Relaxed structures: Zr2Sn

In Zr2Sn, one Sn atom in 8 was replaced by Ga, Sb or Bi. All runs used one cell of 24 atoms, in which the atoms and the lattice relaxed.

Zr2Sn (P4/nmm), relaxed in HSE06:
{"group": "P4/nmm", "origin": 2, "cell": {"a": 4.128, "c": 8.029}, "sites": [["Sn", "2c", 0.25, 0.25, 0.7238], ["Zr", "2a", 0.25, 0.75, 0], ["Zr", "2c", 0.25, 0.25, 0.3565]]}

Zr2Sn (P4/nmm), relaxed in HSE12:
{"group": "P4/nmm", "origin": 2, "cell": {"a": 4.132, "c": 8.007}, "sites": [["Sn", "2c", 0.25, 0.25, 0.7238], ["Zr", "2a", 0.25, 0.75, 0], ["Zr", "2c", 0.25, 0.25, 0.3555]]}

Ga substituting for Sn in Zr2Sn (P4/nmm), 1 in 8, relaxed in r2SCAN:
{"group": "I4mm", "cell": {"a": 8.243, "c": 16.046}, "sites": [["Ga", "2a", 0, 0, 0.3644], ["Sn", "2a", 0, 0, 0.8594], ["Sn", "4b", 0, 0.5, 0.3605], ["Sn", "8c", 0.2497, 0.2497, 0.1388], ["Zr", "2a", 0, 0, 0.1847], ["Zr", "2a", 0, 0, 0.6767], ["Zr", "4b", 0, 0.5, 0.1774], ["Zr", "8c", 0.2418, 0.2418, 0.3232], ["Zr", "8d", 0, 0.2481, 0.4983], ["Zr", "8d", 0, 0.2501, 0.9995]]}

Ga substituting for Sn in Zr2Sn (P4/nmm), 1 in 8, relaxed in PBEsol:
{"group": "I4mm", "cell": {"a": 8.121, "c": 15.964}, "sites": [["Ga", "2a", 0, 0, 0.3643], ["Sn", "2a", 0, 0, 0.8597], ["Sn", "4b", 0, 0.5, 0.3607], ["Sn", "8c", 0.2497, 0.2497, 0.1385], ["Zr", "2a", 0, 0, 0.186], ["Zr", "2a", 0, 0, 0.6783], ["Zr", "4b", 0, 0.5, 0.1788], ["Zr", "8c", 0.2425, 0.2425, 0.3218], ["Zr", "8d", 0, 0.2477, 0.4983], ["Zr", "8d", 0, 0.2503, 0.9995]]}

Ga substituting for Sn in Zr2Sn (P4/nmm), 1 in 8, relaxed in HSE06:
{"group": "I4mm", "cell": {"a": 8.231, "c": 15.966}, "sites": [["Ga", "2a", 0, 0, 0.3644], ["Sn", "2a", 0, 0, 0.8597], ["Sn", "4b", 0, 0.5, 0.3608], ["Sn", "8c", 0.2497, 0.2497, 0.1386], ["Zr", "2a", 0, 0, 0.1838], ["Zr", "2a", 0, 0, 0.6764], ["Zr", "4b", 0, 0.5, 0.1771], ["Zr", "8c", 0.2422, 0.2422, 0.3235], ["Zr", "8d", 0, 0.2484, 0.4983], ["Zr", "8d", 0, 0.25, 0.9996]]}

Ga substituting for Sn in Zr2Sn (P4/nmm), 1 in 8, relaxed in HSE12:
{"group": "I4mm", "cell": {"a": 8.238, "c": 15.925}, "sites": [["Ga", "2a", 0, 0, 0.3646], ["Sn", "2a", 0, 0, 0.8596], ["Sn", "4b", 0, 0.5, 0.3608], ["Sn", "8c", 0.2497, 0.2497, 0.1386], ["Zr", "2a", 0, 0, 0.1834], ["Zr", "2a", 0, 0, 0.6758], ["Zr", "4b", 0, 0.5, 0.1767], ["Zr", "8c", 0.2419, 0.2419, 0.3239], ["Zr", "8d", 0, 0.2487, 0.4983], ["Zr", "8d", 0, 0.2498, 0.9996]]}

Sb substituting for Sn in Zr2Sn (P4/nmm), 1 in 8, relaxed in r2SCAN:
{"group": "I4mm", "cell": {"a": 8.255, "c": 16.17}, "sites": [["Sb", "2a", 0, 0, 0.3626], ["Sn", "2a", 0, 0, 0.8624], ["Sn", "4b", 0, 0.5, 0.3622], ["Sn", "8c", 0.2499, 0.2499, 0.6377], ["Zr", "2a", 0, 0, 0.1798], ["Zr", "2a", 0, 0, 0.6798], ["Zr", "4b", 0, 0.5, 0.1793], ["Zr", "8c", 0.2499, 0.2499, 0.8206], ["Zr", "8d", 0, 0.2499, 0.4997], ["Zr", "8d", 0, 0.2501, 0.0002]]}

Sb substituting for Sn in Zr2Sn (P4/nmm), 1 in 8, relaxed in PBEsol:
{"group": "I4mm", "cell": {"a": 8.131, "c": 16.093}, "sites": [["Sb", "2a", 0, 0, 0.3629], ["Sn", "2a", 0, 0, 0.8624], ["Sn", "4b", 0, 0.5, 0.3624], ["Sn", "8c", 0.2499, 0.2499, 0.6375], ["Zr", "2a", 0, 0, 0.1813], ["Zr", "2a", 0, 0, 0.6809], ["Zr", "4b", 0, 0.5, 0.1806], ["Zr", "8c", 0.2497, 0.2497, 0.3193], ["Zr", "8d", 0, 0.2498, 0.0001], ["Zr", "8d", 0, 0.2502, 0.4997]]}

Sb substituting for Sn in Zr2Sn (P4/nmm), 1 in 8, relaxed in HSE06:
{"group": "I4mm", "cell": {"a": 8.236, "c": 16.091}, "sites": [["Sb", "2a", 0, 0, 0.3629], ["Sn", "2a", 0, 0, 0.8629], ["Sn", "4b", 0, 0.5, 0.3625], ["Sn", "8c", 0.2498, 0.2498, 0.6374], ["Zr", "2a", 0, 0, 0.1799], ["Zr", "2a", 0, 0, 0.6799], ["Zr", "4b", 0, 0.5, 0.1792], ["Zr", "8c", 0.25, 0.25, 0.8206], ["Zr", "8d", 0, 0.2496, 0.4995], ["Zr", "8d", 0, 0.2503, 0.0002]]}

Sb substituting for Sn in Zr2Sn (P4/nmm), 1 in 8, relaxed in HSE12:
{"group": "I4mm", "cell": {"a": 8.239, "c": 16.055}, "sites": [["Sb", "2a", 0, 0, 0.363], ["Sn", "2a", 0, 0, 0.863], ["Sn", "4b", 0, 0.5, 0.3625], ["Sn", "8c", 0.2498, 0.2498, 0.6373], ["Zr", "2a", 0, 0, 0.1795], ["Zr", "2a", 0, 0, 0.6797], ["Zr", "4b", 0, 0.5, 0.1789], ["Zr", "8c", 0.2499, 0.2499, 0.8209], ["Zr", "8d", 0, 0.2495, 0.4995], ["Zr", "8d", 0, 0.2504, 0.0003]]}

Bi substituting for Sn in Zr2Sn (P4/nmm), 1 in 8, relaxed in r2SCAN:
{"group": "I4mm", "cell": {"a": 8.274, "c": 16.201}, "sites": [["Bi", "2a", 0, 0, 0.3603], ["Sn", "2a", 0, 0, 0.8637], ["Sn", "4b", 0, 0.5, 0.3624], ["Sn", "8c", 0.2497, 0.2497, 0.6378], ["Zr", "2a", 0, 0, 0.1757], ["Zr", "2a", 0, 0, 0.6804], ["Zr", "4b", 0, 0.5, 0.1793], ["Zr", "8c", 0.2461, 0.2461, 0.8202], ["Zr", "8d", 0, 0.2506, 0.5007], ["Zr", "8d", 0, 0.2506, 0.0004]]}

Bi substituting for Sn in Zr2Sn (P4/nmm), 1 in 8, relaxed in PBEsol:
{"group": "I4mm", "cell": {"a": 8.149, "c": 16.132}, "sites": [["Bi", "2a", 0, 0, 0.3608], ["Sn", "2a", 0, 0, 0.8637], ["Sn", "4b", 0, 0.5, 0.3627], ["Sn", "8c", 0.2497, 0.2497, 0.6376], ["Zr", "2a", 0, 0, 0.1774], ["Zr", "2a", 0, 0, 0.6816], ["Zr", "4b", 0, 0.5, 0.1808], ["Zr", "8c", 0.2465, 0.2465, 0.8187], ["Zr", "8d", 0, 0.2502, 0.0004], ["Zr", "8d", 0, 0.2509, 0.5007]]}

Bi substituting for Sn in Zr2Sn (P4/nmm), 1 in 8, relaxed in HSE06:
{"group": "I4mm", "cell": {"a": 8.255, "c": 16.122}, "sites": [["Bi", "2a", 0, 0, 0.3607], ["Sn", "2a", 0, 0, 0.864], ["Sn", "4b", 0, 0.5, 0.3627], ["Sn", "8c", 0.2496, 0.2496, 0.6374], ["Zr", "2a", 0, 0, 0.1759], ["Zr", "2a", 0, 0, 0.6804], ["Zr", "4b", 0, 0.5, 0.1793], ["Zr", "8c", 0.2462, 0.2462, 0.8203], ["Zr", "8d", 0, 0.2503, 0.5006], ["Zr", "8d", 0, 0.2507, 0.0005]]}

Bi substituting for Sn in Zr2Sn (P4/nmm), 1 in 8, relaxed in HSE12:
{"group": "I4mm", "cell": {"a": 8.259, "c": 16.086}, "sites": [["Bi", "2a", 0, 0, 0.3608], ["Sn", "2a", 0, 0, 0.8641], ["Sn", "4b", 0, 0.5, 0.3627], ["Sn", "8c", 0.2496, 0.2496, 0.6374], ["Zr", "2a", 0, 0, 0.1756], ["Zr", "2a", 0, 0, 0.6801], ["Zr", "4b", 0, 0.5, 0.179], ["Zr", "8c", 0.2462, 0.2462, 0.8206], ["Zr", "8d", 0, 0.2503, 0.5005], ["Zr", "8d", 0, 0.2508, 0.0005]]}
